Orthorhombic CoPSiO from first principles

This crystal was built from MnPSiO (Pmc21) by replacing Mn by Co.

Method
VASP relaxed the cell in PBEsol, with PBE PAW potentials (O, Si, P, Co), a 520 eV cutoff, Gaussian smearing of 0.1 eV. That geometry also served for the hybrid HSE06 (VASP). A copy was also relaxed with the machine-learned potential PET-OMat-S.

Computing times, on virtual CPUs of a shared AMD EPYC server
Method | k-points | One run
PBEsol (VASP) | 11×5×9 | not given
HSE06 (VASP) | 6×3×5 | not given
PET-OMat-S | n/a | under 1 s on 1 CPU
PBEsol+DMFT (w2dynamics) | 10×8×4 | 6.9 min on 8 CPUs
One run is the wall time to compute the 8-atom cell from scratch, at fixed geometry with those k-points, plus any analysis of its bands, orbitals and charges, which differs between methods. DMFT's k-points and times are for primitive cells, which can have fewer atoms, and one run covers its bands and all the iterations of its loop.

A machine-learned potential finds that this structure, once disturbed, distorts and gains at least 10 meV per atom. The formation energy's elemental references include orthorhombic P. The density of states is a broadened average over interpolated bands, and can be 20% or more from the value at the Fermi level itself. Bulk CoPSiO was computed with parallel spins. At its relaxed geometry under PBEsol, one antiparallel start ends about 230 meV per magnetic atom higher, and no other order was tried.

Structure
Orthorhombic, Pmc21 (No. 26), with a = 3.497 Å, b = 7.993 Å, c = 4.107 Å
O 2b (1/2, 0.573, 0.465)
Si 2b (1/2, 0.629, 0.075)
P 2a (0, 0.204, 0.477)
Co 2a (0, 0.071, 0.983)

Properties
Property | Method and value
Formation energy (eV/atom) | PBEsol gives −0.815
Spin moment per atom (μB) | PBEsol gives 0.36, HSE06 gives 0.50
Volume per atom (Å³) | PBEsol gives 14.35, PET-OMat-S gives 15.47
Density of states at E_F (states/eV per atom) | PBEsol gives 0.65

It has no band gap in PBEsol, and the states at the Fermi level are mainly Co d. Dynamical mean-field theory (PBEsol+DMFT in w2dynamics; U = 8.1 eV and J = 0.88 eV on Co d; a static U of 8 eV on O p and 2 eV on P p) describes the paramagnet at 600 K. Such results depend on U and J, and some true Mott insulators stay metals. The paramagnet is a bad metal, in which d electrons of Co scatter too strongly to form quasiparticles, so it has no mass enhancement. It has unscreened d moments of up to 1.5 μB.

Stability
At 0 K, PET-OMat-S finds it unstable against strain.